Relaxed structures: AgAu4In

In AgAu4In, every In atom was replaced by Al, Pd, Sn or Sb. Each began in the structure of AgAu4In, and the atoms and the lattice relaxed within its symmetry.

AgAu4In (P-6m2), unstable to distortion according to a learned potential, relaxed in PBEsol (GPAW):
{"group": "P-6m2", "cell": {"a": 4.68, "c": 5.662}, "sites": [["Ag", "1b", 0, 0, 0.5], ["Au", "1a", 0, 0, 0], ["Au", "1d", "1/3", "2/3", 0.5], ["Au", "2i", "2/3", "1/3", 0.2529], ["In", "1c", "1/3", "2/3", 0]]}

AgAu4Al (P-6m2), held on the lattice of AgAu4In, relaxed in PBEsol (GPAW):
{"group": "P-6m2", "cell": {"a": 4.68, "c": 5.662}, "sites": [["Ag", "1b", 0, 0, 0.5], ["Al", "1c", "1/3", "2/3", 0], ["Au", "1a", 0, 0, 0], ["Au", "1d", "1/3", "2/3", 0.5], ["Au", "2i", "2/3", "1/3", 0.2481]]}
